Fe3AlSiGe (P4/nmm)

This crystal was derived from Fe3AlSi2 (P4/mmm) by making a 1 + 1 superlattice of Si and Ge (110) planes (on the ordered crystal's own axes), then rearranging the Ge and Si atoms into a pattern of space group P4/nmm.

r2SCAN: meta-GGA DFT (VASP), gave the structure
PBEsol: plane-wave DFT (GPAW), relaxed for itself
PET-OMat-S: machine-learned potential, relaxed for itself
MS2: meta-GGA DFT (VASP), at the r2SCAN geometry

Computing times, on virtual CPUs of a shared AMD EPYC server
Method | k-points | One run
r2SCAN (VASP) | 8×8×4 | not given
r2SCAN (GPAW) | 8×8×4 | 3.3 min on 8 CPUs
PBEsol (GPAW) | 8×8×4 | 1.7 min on 4 CPUs
MS2 (VASP) | 8×8×4 | not given
TASK (VASP) | 8×8×4 | not given
PET-OMat-S | n/a | under 1 s on 1 CPU
One run is the wall time to compute the 12-atom cell from scratch, at fixed geometry with those k-points, plus any analysis of its bands, orbitals and charges, which differs between methods.

The properties listed below are for a state with no moment on Fe. The density of states is a broadened average over interpolated bands, and can be 20% or more from the value at the Fermi level itself. The k-mesh alone can make changes of about 3% in the density of states, so its trend here is hardly resolved.

Method | Formation energy (eV/atom) | Volume per atom (Å³) | Bulk modulus (GPa) | Density of states within 0.4 eV of E_F (states/eV per atom)
r2SCAN | −0.078 | 11.00 | n/a | 0.59
PBEsol | −0.380 | 11.14 | n/a | 0.69
PET-OMat-S | −0.295 | 11.35 | 196 | n/a
MS2 | n/a | n/a | n/a | 0.44

It has no band gap in r2SCAN, and the states at the Fermi level are mainly Fe d.

At 0 K, PET-OMat-S finds no imaginary vibration in a supercell of 48 atoms. In r2SCAN another ordering, of space group P4mm, lies 5 meV/atom lower.

Tetragonal, P4/nmm (No. 129, origin choice 1), with a = 3.967 Å, c = 8.392 Å
Al 2c (1/2, 0, 0.498)
Ge 2c (0, 1/2, 0.168)
Si 2c (1/2, 0, 0.172)
Fe 2a (0, 0, 0), 4f (0, 0, 0.323)